Hexagonal PbCaO2 from first principles

This crystal was modelled from BaCaO2 (P-6m2; itself made from BaO by substitution) by replacing Ba by Pb.

Structure relaxed by PBEsol in the program VASP. Also run on that structure: G0W0@PBE (VASP). Relaxed separately: the machine-learned potential MACE-MPA-0.

A machine-learned potential finds that this structure, once disturbed, distorts and gains at least 93 meV per atom. The G0W0@PBE gap is rough, as its k-mesh is coarse. Spin-orbit coupling is left out of the properties listed below, though the crystal holds Pb.

The crystal is hexagonal (P-6m2). Its primitive cell in JSON:
{"lattice_angstrom": [[3.4153, 0.0, 0.0], [-1.7076, 2.9577, 0.0], [0.0, 0.0, 6.0967]], "species": ["O", "O", "Ca", "Pb"], "fractional": [[0.6667, 0.3333, 0.2735], [0.6667, 0.3333, 0.7265], [0.3333, 0.6667, 0.5], [0.0, 0.0, 0.0]]}

At 0 K, PBEsol finds no imaginary vibration at the zone centre, though MACE-MPA-0 finds it unstable, with imaginary vibration in a supercell of 16 atoms (down to 26i cm⁻¹).

Property | Method and value
Band gap (eV) | PBEsol gives 1.43, G0W0@PBE gives 1.87
Formation energy (eV/atom) | PBEsol gives −1.923, MACE-MPA-0 gives −1.974
Volume per atom (Å³) | PBEsol gives 15.40, MACE-MPA-0 gives 16.18
Mean static permittivity | PBEsol gives 34.7

In PBEsol the gap is indirect; the valence edge is mainly O p; the conduction edge is mainly O p and Pb p. The hybrid HSE06@PBE in the program GPAW disagrees on the band gap, giving 2.45 eV. mBJ in the program VASP has no result, as it failed a test of convergence.

Computing times, on virtual CPUs of a shared server
Method | k-points | One run
PBEsol (VASP) | 9×9×4 | not given
r2SCAN+D3(BJ) (GPAW) | 9×9×4 | 1.9 min on 2 CPUs
HSE06@PBE (GPAW) | 5×5×3 | 63 s on 2 CPUs
G0W0@PBE (VASP) | 4×4×2 | not given
MACE-MPA-0 | n/a | under 1 s on 1 CPU
One run is the wall time to compute the 4-atom cell from scratch, at fixed geometry with those k-points, plus any analysis of its bands, orbitals and charges, which differs between methods.